Relaxed structures: WMoS4

In WMoS4, one Mo atom in 4 was replaced by Cr or Nb. All runs used one cell of 24 atoms, in which the atoms and the lattice relaxed.

Cr substituting for Mo in WMoS4 (P-6m2), 1 in 4, relaxed in rev-vdW-DF2 (VASP) (doubtful):
{"group": "P-6m2", "cell": {"a": 6.31, "c": 12.337}, "sites": [["Cr", "1c", "1/3", "2/3", 0], ["Mo", "3j", 0.332, 0.166, 0], ["S", "2g", 0, 0, 0.128], ["S", "2h", "1/3", "2/3", 0.3718], ["S", "6n", 0.011, 0.5055, 0.1236], ["S", "6n", 0.3335, 0.1667, 0.3716], ["W", "1b", 0, 0, 0.5], ["W", "3k", 0, 0.5, 0.5]]}

Nb substituting for Mo in WMoS4 (P-6m2), 1 in 4, relaxed in rev-vdW-DF2 (VASP):
{"group": "P-6m2", "cell": {"a": 6.391, "c": 12.193}, "sites": [["Mo", "3j", 0.3346, 0.1673, 0], ["Nb", "1c", "1/3", "2/3", 0], ["S", "2g", 0, 0, 0.1265], ["S", "2h", "1/3", "2/3", 0.3714], ["S", "6n", 0.3334, 0.1667, 0.3715], ["S", "6n", 0.5023, 0.0047, 0.1285], ["W", "1b", 0, 0, 0.5], ["W", "3k", 0.5, 0, 0.5]]}
